Tetragonal Ir2CoCu2Al5 from first principles

This crystal was built from Ir2CoNi2Al5 (P4/mmm; itself made from NiAl by substitution) by replacing Ni by Cu.

How was it computed?
Structure relaxed by LDA in the program VASP. Relaxed separately: the machine-learned potential MACE-MPA-0.

Computing times, on virtual CPUs of a shared server
Method | k-points | One run
LDA (VASP) | 11×11×2 | 2.6 min on 1 CPU
r2SCAN (VASP) | 11×11×2 | 8 min on 2 CPUs
MACE-MPA-0 | n/a | under 1 s on 1 CPU
One run is the wall time to compute the 10-atom cell from scratch, at fixed geometry with those k-points, plus any analysis of its bands, orbitals and charges, which differs between methods.

The density of states is a broadened average over interpolated bands, and can be 20% or more from the value at the Fermi level itself. The properties listed below are for a state with no moment on Co.

Where are the atoms?
The crystal is tetragonal (P4/mmm). Its primitive cell in extended XYZ format, in Å:
10
Lattice="2.9025 0 0 0 2.9025 0 0 0 14.8709" pbc="T T T"
Al 1.451 1.451 13.529
Al 1.451 1.451 1.342
Al 1.451 1.451 4.33
Al 1.451 1.451 7.435
Al 1.451 1.451 10.541
Co 0 0 0
Cu 0 0 12.061
Cu 0 0 2.81
Ir 0 0 5.875
Ir 0 0 8.995

What is known of its stability?
At 0 K, MACE-MPA-0 finds no imaginary vibration in a supercell of 40 atoms.

What does the calculation predict?
Method | Formation energy (eV/atom) | Volume per atom (Å³) | Bulk modulus (GPa) | Density of states at E_F (states/eV per atom)
LDA | −0.620 | 12.53 | n/a | 0.30
MACE-MPA-0 | −0.592 | 12.99 | 186 | n/a

It has no band gap in LDA.